Relaxed structures: LaFe4P12

One point defect at a time was put into LaFe4P12: P vacancy; Fe vacancy. The perfect cell has 34 atoms. Its lattice was held, and the atoms relaxed.

LaFe4P12 (Im-3), relaxed in PBEsol (GPAW):
{"group": "Im-3", "cell": {"a": 7.763}, "sites": [["Fe", "8c", 0.25, 0.25, 0.25], ["La", "2a", 0, 0, 0], ["P", "24g", 0, 0.3528, 0.153]]}

A neutral P vacancy in LaFe4P12 (Im-3), 34-atom cell, relaxed in PBEsol (GPAW):
33
Lattice="0 0 7.763 -7.763 0 0 0 -7.763 0" pbc="T T T"
P -5.032 -6.582 0.016
P -5.032 -1.181 0.016
P -2.451 -3.881 1.117
P -7.738 -5.042 1.169
P -7.738 -2.721 1.169
Fe -1.977 -5.806 1.934
Fe -1.977 -1.957 1.934
Fe -5.854 -5.885 1.976
Fe -5.854 -1.878 1.976
P -3.903 -6.622 2.719
P -3.903 -1.141 2.719
P -6.577 0 2.737
P -1.189 0 2.724
P -6.623 -5.068 3.887
P -1.161 -5.065 3.891
La -3.858 -3.881 3.856
P -6.623 -2.695 3.887
P -1.161 -2.698 3.891
P -6.572 0 5.035
P -1.192 0 5.019
P -3.888 -6.61 5.078
P -3.888 -1.153 5.078
Fe -5.823 -5.802 5.846
Fe -1.949 -5.825 5.824
Fe -5.823 -1.961 5.846
Fe -1.949 -1.938 5.824
P -5.023 -3.881 6.513
P -0.014 -5.034 6.581
P -2.709 -3.881 6.622
P -0.014 -2.729 6.581
La -0.025 0 7.732
P -2.749 -6.583 7.756
P -2.749 -1.18 7.756

A neutral Fe vacancy in LaFe4P12 (Im-3), 34-atom cell, relaxed in PBEsol (GPAW):
{"group": "R-3", "cell": {"a": 10.978, "c": 13.446}, "sites": [["Fe", "3a", 0, 0, 0], ["Fe", "9d", 0, 0.5, 0.5], ["Fe", "9e", 0, 0.5, 0], ["La", "6c", 0, 0, 0.2509], ["P", "18f", 0.0154, 0.1832, 0.0823], ["P", "18f", 0.016, 0.1864, 0.5804], ["P", "18f", 0.0465, 0.6004, 0.3506], ["P", "18f", 0.0492, 0.601, 0.8505]]}
